Relaxed structures: KAgCdSeS

In KAgCdSeS, every Cd atom was replaced by Mg, Ca or Zn. Each began in the structure of KAgCdSeS, and the atoms and the lattice relaxed within its symmetry.

KAgCdSeS (P-1), relaxed in PBEsol+D3(BJ) (VASP) (doubtful: it relaxed to a cell whose proportions differ from the given one's by over 8%):
{"group": "P-1", "cell": {"a": 5.621, "b": 6.348, "c": 7.168, "alpha": 71.9, "beta": 89.4, "gamma": 88.7}, "sites": [["Ag", "1f", 0.5, 0, 0.5], ["Ag", "1h", 0.5, 0.5, 0.5], ["Cd", "2i", 0.0089, 0.7448, 0.5033], ["K", "2i", 0.2753, 0.7792, 0.9824], ["S", "2i", 0.2084, 0.0827, 0.2601], ["Se", "2i", 0.2144, 0.3918, 0.77]]}

KAgCdSeS (P-1), relaxed in SOGGA (VASP):
{"group": "P-1", "cell": {"a": 5.553, "b": 6.812, "c": 7.185, "alpha": 74.35, "beta": 89.61, "gamma": 88.37}, "sites": [["Ag", "1f", 0.5, 0, 0.5], ["Ag", "1h", 0.5, 0.5, 0.5], ["Cd", "2i", 0.0021, 0.7492, 0.5029], ["K", "2i", 0.2844, 0.774, 0.9853], ["S", "2i", 0.199, 0.0594, 0.2681], ["Se", "2i", 0.2006, 0.4189, 0.7566]]}

KAgCdSeS (P-1), relaxed in HSE06 (our DFT code):
{"group": "P-1", "cell": {"a": 5.96, "b": 6.985, "c": 7.271, "alpha": 104.13, "beta": 93.13, "gamma": 91.99}, "sites": [["Ag", "1f", 0.5, 0, 0.5], ["Ag", "1h", 0.5, 0.5, 0.5], ["Cd", "2i", 0.0011, 0.7519, 0.4976], ["K", "2i", 0.257, 0.2376, 0.0037], ["S", "2i", 0.1827, 0.9538, 0.2833], ["Se", "2i", 0.217, 0.569, 0.7405]]}

KAgCdSeS (P-1), relaxed in WC (SIESTA) (doubtful: it relaxed to a cell whose proportions differ from the given one's by over 8%):
{"group": "P-1", "cell": {"a": 5.777, "b": 6.59, "c": 7.243, "alpha": 73.02, "beta": 89.69, "gamma": 88.02}, "sites": [["Ag", "1f", 0.5, 0, 0.5], ["Ag", "1h", 0.5, 0.5, 0.5], ["Cd", "2i", 0.0081, 0.7475, 0.5036], ["K", "2i", 0.2751, 0.7762, 0.9836], ["S", "2i", 0.2021, 0.0698, 0.2668], ["Se", "2i", 0.2083, 0.401, 0.7617]]}

KAgMgSeS (P-1), relaxed in PBEsol (our DFT code):
{"group": "P-1", "cell": {"a": 5.884, "b": 6.339, "c": 7.274, "alpha": 107.81, "beta": 91.84, "gamma": 91.63}, "sites": [["Ag", "1f", 0.5, 0, 0.5], ["Ag", "1h", 0.5, 0.5, 0.5], ["K", "2i", 0.2662, 0.2289, 0.996], ["Mg", "2i", 0.0016, 0.752, 0.4963], ["S", "2i", 0.1872, 0.9326, 0.2818], ["Se", "2i", 0.2123, 0.5953, 0.7453]]}

KAgMgSeS (P-1), relaxed in SOGGA (VASP):
{"group": "P-1", "cell": {"a": 5.815, "b": 6.288, "c": 7.292, "alpha": 108.49, "beta": 90.86, "gamma": 91.54}, "sites": [["Ag", "1f", 0.5, 0, 0.5], ["Ag", "1h", 0.5, 0.5, 0.5], ["K", "2i", 0.271, 0.2263, 0.9913], ["Mg", "2i", 0.0011, 0.7518, 0.4963], ["S", "2i", 0.1925, 0.9274, 0.2791], ["Se", "2i", 0.2082, 0.6002, 0.7478]]}

KAgCaSeS (P-1), relaxed in PBEsol (our DFT code):
{"group": "P-1", "cell": {"a": 5.43, "b": 7.329, "c": 7.551, "alpha": 77.37, "beta": 89.73, "gamma": 88.58}, "sites": [["Ag", "1e", 0.5, 0.5, 0], ["Ag", "1h", 0.5, 0.5, 0.5], ["Ca", "2i", 0.0144, 0.4962, 0.2477], ["K", "2i", 0.3201, 0.9964, 0.7628], ["S", "2i", 0.2099, 0.267, 0.0386], ["Se", "2i", 0.1968, 0.7565, 0.4491]]}

KAgCaSeS (P-1), relaxed in SOGGA (VASP):
{"group": "P-1", "cell": {"a": 5.395, "b": 7.328, "c": 7.534, "alpha": 77.09, "beta": 89.64, "gamma": 88.85}, "sites": [["Ag", "1e", 0.5, 0.5, 0], ["Ag", "1h", 0.5, 0.5, 0.5], ["Ca", "2i", 0.0139, 0.4966, 0.2478], ["K", "2i", 0.3157, 0.995, 0.7644], ["S", "2i", 0.2093, 0.2661, 0.0401], ["Se", "2i", 0.1993, 0.7574, 0.4474]]}

KAgZnSeS (started in P-1), relaxed in PBEsol (our DFT code) (doubtful: it relaxed to a cell whose proportions differ from the given one's by over 8%):
{"group": "C2/m", "cell": {"a": 13.386, "b": 5.764, "c": 6.495, "beta": 98.1}, "sites": [["Ag", "2c", 0, 0, 0.5], ["Ag", "2d", 0, 0.5, 0.5], ["K", "4i", 0.2355, 0, 0.7712], ["S", "4i", 0.1016, 0.5, 0.8274], ["Se", "4i", 0.1161, 0, 0.2354], ["Zn", "4g", 0, 0.2537, 0]]}

KAgZnSeS (P-1), relaxed in PBEsol+D3(BJ) (VASP):
{"group": "P-1", "cell": {"a": 5.639, "b": 6.313, "c": 7.098, "alpha": 83.61, "beta": 66.61, "gamma": 90.0}, "sites": [["Ag", "1g", 0, 0.5, 0.5], ["Ag", "1h", 0.5, 0.5, 0.5], ["K", "2i", 0.2631, 0.2383, 0.9737], ["S", "2i", 0.1076, 0.8246, 0.2849], ["Se", "2i", 0.3774, 0.7663, 0.7453], ["Zn", "2i", 0.2472, 0.0001, 0.5001]]}

KAgZnSeS (P-1), relaxed in SOGGA (VASP):
{"group": "P-1", "cell": {"a": 5.73, "b": 6.426, "c": 7.267, "alpha": 96.81, "beta": 113.18, "gamma": 90.01}, "sites": [["Ag", "1g", 0, 0.5, 0.5], ["Ag", "1h", 0.5, 0.5, 0.5], ["K", "2i", 0.2354, 0.7697, 0.9716], ["S", "2i", 0.3974, 0.175, 0.2945], ["Se", "2i", 0.1173, 0.2335, 0.7343], ["Zn", "2i", 0.2539, 0.9998, 0.4998]]}

KAgZnSeS (started in P-1), relaxed in WC (SIESTA):
{"group": "C2/m", "cell": {"a": 13.439, "b": 5.762, "c": 6.414, "beta": 97.12}, "sites": [["Ag", "2c", 0, 0, 0.5], ["Ag", "2d", 0, 0.5, 0.5], ["K", "4i", 0.2348, 0.5, 0.7674], ["S", "4i", 0.1055, 0, 0.8262], ["Se", "4i", 0.1206, 0.5, 0.2318], ["Zn", "4g", 0, 0.2466, 0]]}

KAgZnSeS (P-1), held on the lattice of KAgCdSeS, relaxed in r2SCAN (our DFT code):
{"group": "P-1", "cell": {"a": 5.651, "b": 6.994, "c": 7.265, "alpha": 75.25, "beta": 89.96, "gamma": 88.5}, "sites": [["Ag", "1f", 0.5, 0, 0.5], ["Ag", "1h", 0.5, 0.5, 0.5], ["K", "2i", 0.2781, 0.7653, 0.9932], ["S", "2i", 0.1709, 0.0434, 0.2952], ["Se", "2i", 0.1699, 0.4407, 0.7248], ["Zn", "2i", 0.0008, 0.2435, 0.4973]]}

KAgZnSeS (P-1), held on the lattice of KAgCdSeS, relaxed in PBEsol (our DFT code):
{"group": "P-1", "cell": {"a": 5.558, "b": 6.941, "c": 7.159, "alpha": 75.0, "beta": 89.78, "gamma": 88.38}, "sites": [["Ag", "1f", 0.5, 0, 0.5], ["Ag", "1h", 0.5, 0.5, 0.5], ["K", "2i", 0.2854, 0.7659, 0.9919], ["S", "2i", 0.1717, 0.0448, 0.2921], ["Se", "2i", 0.1687, 0.4387, 0.7281], ["Zn", "2i", 0.0013, 0.2438, 0.4974]]}

KAgZnSeS (P-1), held on the lattice of KAgCdSeS, relaxed in SOGGA (VASP):
{"group": "P-1", "cell": {"a": 5.55, "b": 6.817, "c": 7.185, "alpha": 74.37, "beta": 89.62, "gamma": 88.37}, "sites": [["Ag", "1f", 0.5, 0, 0.5], ["Ag", "1h", 0.5, 0.5, 0.5], ["K", "2i", 0.2859, 0.7678, 0.9893], ["S", "2i", 0.1745, 0.0489, 0.2913], ["Se", "2i", 0.1703, 0.4331, 0.7295], ["Zn", "2i", 0.0006, 0.2442, 0.4972]]}

KAgZnSeS (P-1), held on the lattice of KAgCdSeS, relaxed in HSE06 (our DFT code) (doubtful: it relaxed to a cell whose proportions differ from the given one's by over 8%):
{"group": "P-1", "cell": {"a": 6.111, "b": 6.941, "c": 7.338, "alpha": 103.27, "beta": 96.4, "gamma": 92.51}, "sites": [["Ag", "1f", 0.5, 0, 0.5], ["Ag", "1h", 0.5, 0.5, 0.5], ["K", "2i", 0.2246, 0.2576, 0.028], ["S", "2i", 0.1543, 0.9652, 0.3112], ["Se", "2i", 0.208, 0.5571, 0.7104], ["Zn", "2i", 0.0005, 0.7584, 0.4976]]}
